Relaxed structures: BiSbTe2

One point defect at a time was put into BiSbTe2: Te vacancy (site 1 of 6); Te-on-Bi antisite (site 1 of 3); Sb interstitial. The perfect cell has 36 atoms. Its lattice was held, and the atoms relaxed.

BiSbTe2 (P3m1), relaxed in PBE+D3(BJ) (VASP):
{"group": "P3m1", "cell": {"a": 4.36, "c": 23.584}, "sites": [["Bi", "1a", 0, 0, 0.8733], ["Bi", "1b", "1/3", "2/3", 0.4697], ["Bi", "1c", "2/3", "1/3", 0.2908], ["Sb", "1a", 0, 0, 0.1237], ["Sb", "1b", "1/3", "2/3", 0.706], ["Sb", "1c", "2/3", "1/3", 0.539], ["Te", "1a", 0, 0, 0.3668], ["Te", "1a", 0, 0, 0.6351], ["Te", "1b", "1/3", "2/3", 0.2062], ["Te", "1b", "1/3", "2/3", 0.9485], ["Te", "1c", "2/3", "1/3", 0.0531], ["Te", "1c", "2/3", "1/3", 0.7878]]}

A neutral Te vacancy (site 1 of 6) in BiSbTe2 (P3m1), 36-atom cell, relaxed in PBE+D3(BJ) (VASP):
{"group": "P31m", "cell": {"a": 7.552, "c": 23.584}, "sites": [["Bi", "1a", 0, 0, 0.2864], ["Bi", "2b", "1/3", "2/3", 0.2906], ["Bi", "3c", 0, 0.3349, 0.4693], ["Bi", "3c", 0, 0.6654, 0.8754], ["Sb", "1a", 0, 0, 0.5378], ["Sb", "2b", "1/3", "2/3", 0.5392], ["Sb", "3c", 0, 0.3342, 0.7073], ["Sb", "3c", 0, 0.6824, 0.1214], ["Te", "1a", 0, 0, 0.7894], ["Te", "2b", "1/3", "2/3", 0.0557], ["Te", "2b", "1/3", "2/3", 0.7884], ["Te", "3c", 0, 0.3279, 0.9501], ["Te", "3c", 0, 0.3432, 0.2035], ["Te", "3c", 0, 0.6661, 0.636], ["Te", "3c", 0, 0.6684, 0.3654]]}

A neutral Te-on-Bi antisite (site 1 of 3) in BiSbTe2 (P3m1), 36-atom cell, spin-polarized, relaxed in PBE+D3(BJ) (VASP):
{"group": "P31m", "cell": {"a": 7.552, "c": 23.584}, "sites": [["Bi", "2b", "1/3", "2/3", 0.2909], ["Bi", "3c", 0, 0.3373, 0.4674], ["Bi", "3c", 0, 0.6669, 0.8736], ["Sb", "1a", 0, 0, 0.536], ["Sb", "2b", "1/3", "2/3", 0.5377], ["Sb", "3c", 0, 0.3334, 0.7054], ["Sb", "3c", 0, 0.6648, 0.126], ["Te", "1a", 0, 0, 0.055], ["Te", "1a", 0, 0, 0.2904], ["Te", "1a", 0, 0, 0.7869], ["Te", "2b", "1/3", "2/3", 0.0556], ["Te", "2b", "1/3", "2/3", 0.7871], ["Te", "3c", 0, 0.3333, 0.208], ["Te", "3c", 0, 0.3339, 0.9488], ["Te", "3c", 0, 0.6673, 0.6338], ["Te", "3c", 0, 0.6679, 0.3668]]}

A neutral Sb interstitial in BiSbTe2 (P3m1), 36-atom cell, spin-polarized, relaxed in PBE+D3(BJ) (VASP):
37
Lattice="0 7.5518 0 -6.5401 -3.7759 0 0 0 23.5839" pbc="T T T"
Sb -0.523 -0.302 0.522
Te -2.865 -1.654 1.343
Te -6.416 -1.047 1.625
Te -4.115 2.519 1.625
Sb -6.268 -3.619 3.272
Sb -4.237 0.121 3.316
Sb -2.014 3.822 3.316
Te -1.989 1.295 5.148
Te -6.413 1.406 5.148
Te -4.152 -2.397 5.225
Bi -6.416 -1.179 7.097
Bi -4.229 2.585 7.097
Bi -2.074 -1.198 7.162
Te -6.377 -3.682 8.858
Te -4.251 0.085 8.893
Te -2.052 3.828 8.893
Bi -4.319 -2.493 11.17
Bi -6.503 1.291 11.16
Bi -2.134 1.275 11.16
Sb -6.509 -1.232 12.773
Sb -2.142 -1.237 12.776
Sb -4.322 2.531 12.773
Te -4.394 -0.026 14.912
Te -0.027 -0.015 14.9
Te -2.22 3.759 14.912
Sb -4.433 -2.559 16.543
Sb -2.235 1.226 16.543
Sb -0.056 5.004 16.543
Te -2.26 -1.305 18.396
Te -4.441 2.464 18.434
Te -0.087 2.474 18.434
Bi -0.113 -0.065 20.331
Bi -4.448 -0.087 20.365
Bi -2.299 3.743 20.365
Te -4.519 -2.609 22.099
Te -2.336 1.26 22.151
Te -0.077 4.899 22.151
